Relaxed structures: HfSn2SiO8

In HfSn2SiO8, every Sn atom was replaced by Ti, Ge or Zr. Each began in the structure of HfSn2SiO8, and the atoms and the lattice relaxed within its symmetry.

HfTi2SiO8 (Immm), unstable to distortion according to a learned potential, relaxed in PBEsol (GPAW):
{"group": "Immm", "cell": {"a": 5.949, "b": 6.366, "c": 6.521}, "sites": [["Hf", "2b", 0, 0.5, 0.5], ["O", "4i", 0, 0, 0.2998], ["O", "4j", 0, 0.5, 0.19], ["O", "8n", 0.2171, 0.1916, 0], ["Si", "2a", 0, 0, 0], ["Ti", "4f", 0.2483, 0.5, 0]]}

HfGe2SiO8 (Immm), unstable to distortion according to a learned potential, relaxed in r2SCAN (VASP):
{"group": "Immm", "cell": {"a": 5.859, "b": 6.222, "c": 6.441}, "sites": [["Ge", "4f", 0.2447, 0.5, 0], ["Hf", "2b", 0, 0.5, 0.5], ["O", "4i", 0, 0, 0.3088], ["O", "4j", 0, 0.5, 0.1877], ["O", "8n", 0.2189, 0.1932, 0], ["Si", "2a", 0, 0, 0]]}

HfGe2SiO8 (Immm), unstable to distortion according to a learned potential, relaxed in PBEsol (GPAW):
{"group": "Immm", "cell": {"a": 5.89, "b": 6.256, "c": 6.473}, "sites": [["Ge", "4f", 0.245, 0.5, 0], ["Hf", "2b", 0, 0.5, 0.5], ["O", "4i", 0, 0, 0.3088], ["O", "4j", 0, 0.5, 0.1875], ["O", "8n", 0.219, 0.1933, 0], ["Si", "2a", 0, 0, 0]]}

HfZr2SiO8 (Immm), relaxed in PBEsol (GPAW):
{"group": "Immm", "cell": {"a": 6.212, "b": 6.606, "c": 6.658}, "sites": [["Hf", "2b", 0, 0.5, 0.5], ["O", "4i", 0, 0, 0.2879], ["O", "4j", 0, 0.5, 0.1978], ["O", "8n", 0.2175, 0.1835, 0], ["Si", "2a", 0, 0, 0], ["Zr", "4f", 0.2499, 0, 0.5]]}

HfTi2SiO8 (Immm), held on the lattice of HfSn2SiO8, relaxed in r2SCAN (VASP):
{"group": "Immm", "cell": {"a": 6.156, "b": 6.532, "c": 6.637}, "sites": [["Hf", "2b", 0, 0.5, 0.5], ["O", "4i", 0, 0, 0.305], ["O", "4j", 0, 0.5, 0.1901], ["O", "8n", 0.2172, 0.1868, 0], ["Si", "2a", 0, 0, 0], ["Ti", "4f", 0.2464, 0.5, 0]]}

HfTi2SiO8 (Immm), held on the lattice of HfSn2SiO8, relaxed in PBEsol (GPAW):
{"group": "Immm", "cell": {"a": 6.172, "b": 6.545, "c": 6.65}, "sites": [["Hf", "2b", 0, 0.5, 0.5], ["O", "4i", 0, 0, 0.3057], ["O", "4j", 0, 0.5, 0.1887], ["O", "8n", 0.2175, 0.1881, 0], ["Si", "2a", 0, 0, 0], ["Ti", "4f", 0.2464, 0.5, 0]]}
